Relaxed structures: AgBiMo2O8

One point defect at a time was put into AgBiMo2O8: Bi-on-Mo antisite (site 2 of 2); Cu interstitial. The perfect cell has 24 atoms. Its lattice was held, and the atoms relaxed.

A neutral Cu interstitial in AgBiMo2O8 (I-4), 24-atom cell, spin-polarized, relaxed in PBEsol:
25
Lattice="-2.6309 2.6309 5.6936 2.6309 -2.6309 5.6936 5.2618 5.2618 0" pbc="T T T"
Mo 0 0 0.011
Bi 2.631 2.631 0.115
O 0.877 1.253 0.962
O 4.385 4.009 0.962
Mo 2.537 0.019 2.842
Mo 2.725 5.242 2.842
Ag -0.008 2.551 2.86
Ag 5.27 2.711 2.86
O 1.316 0.825 3.867
O 3.946 4.437 3.867
O -1.402 1.753 4.741
O 3.893 1.753 4.681
O 1.369 3.509 4.681
O 6.664 3.509 4.741
Mo 2.631 2.631 5.587
Bi 0 0 5.706
O 1.781 1.385 6.599
O 3.481 3.877 6.599
O 4.513 1.344 7.546
O -0.853 1.388 7.54
O 0.748 3.918 7.546
O 6.115 3.873 7.54
Cu 2.631 2.631 8.321
O 1.211 1.833 9.493
O 4.051 3.429 9.493
